Relaxed structures: BaCuP

In BaCuP, one P atom in 8 was replaced by S or Ge. All runs used one cell of 24 atoms, in which the atoms and the lattice relaxed.

S substituting for P in BaCuP (P63/mmc), 1 in 8, relaxed in r2SCAN (VASP):
{"group": "P-6m2", "cell": {"a": 8.358, "c": 9.255}, "sites": [["Ba", "2i", "2/3", "1/3", 0.2396], ["Ba", "6n", 0.166, 0.332, 0.249], ["Cu", "1a", 0, 0, 0], ["Cu", "1d", "1/3", "2/3", 0.5], ["Cu", "3j", 0.0023, 0.5012, 0], ["Cu", "3k", 0.3629, 0.1815, 0.5], ["P", "1c", "1/3", "2/3", 0], ["P", "3j", 0.3313, 0.1657, 0], ["P", "3k", 0.0034, 0.5017, 0.5], ["S", "1b", 0, 0, 0.5]]}

S substituting for P in BaCuP (P63/mmc), 1 in 8, relaxed in PBEsol (VASP):
{"group": "P-6m2", "cell": {"a": 8.236, "c": 9.142}, "sites": [["Ba", "2i", "2/3", "1/3", 0.2435], ["Ba", "6n", 0.1665, 0.3329, 0.2485], ["Cu", "1a", 0, 0, 0], ["Cu", "1d", "1/3", "2/3", 0.5], ["Cu", "3j", 0.001, 0.5005, 0], ["Cu", "3k", 0.3517, 0.1758, 0.5], ["P", "1c", "1/3", "2/3", 0], ["P", "3j", 0.3322, 0.1661, 0], ["P", "3k", 0.0033, 0.5016, 0.5], ["S", "1b", 0, 0, 0.5]]}

Ge substituting for P in BaCuP (P63/mmc), 1 in 8, relaxed in r2SCAN (VASP):
{"group": "P-6m2", "cell": {"a": 8.39, "c": 9.314}, "sites": [["Ba", "2i", "2/3", "1/3", 0.2477], ["Ba", "6n", 0.1677, 0.3354, 0.2472], ["Cu", "1a", 0, 0, 0], ["Cu", "1d", "1/3", "2/3", 0.5], ["Cu", "3j", 0.5004, 0.0008, 0], ["Cu", "3k", 0.3414, 0.1707, 0.5], ["Ge", "1b", 0, 0, 0.5], ["P", "1c", "1/3", "2/3", 0], ["P", "3j", 0.3336, 0.1668, 0], ["P", "3k", 0.5001, 0.0002, 0.5]]}

Ge substituting for P in BaCuP (P63/mmc), 1 in 8, relaxed in PBEsol (VASP):
{"group": "P-6m2", "cell": {"a": 8.284, "c": 9.196}, "sites": [["Ba", "2i", "2/3", "1/3", 0.2477], ["Ba", "6n", 0.1679, 0.3359, 0.2471], ["Cu", "1a", 0, 0, 0], ["Cu", "1d", "1/3", "2/3", 0.5], ["Cu", "3j", 0.5005, 0.0009, 0], ["Cu", "3k", 0.3426, 0.1713, 0.5], ["Ge", "1b", 0, 0, 0.5], ["P", "1c", "1/3", "2/3", 0], ["P", "3j", 0.3334, 0.1667, 0], ["P", "3k", 0.0002, 0.5001, 0.5]]}
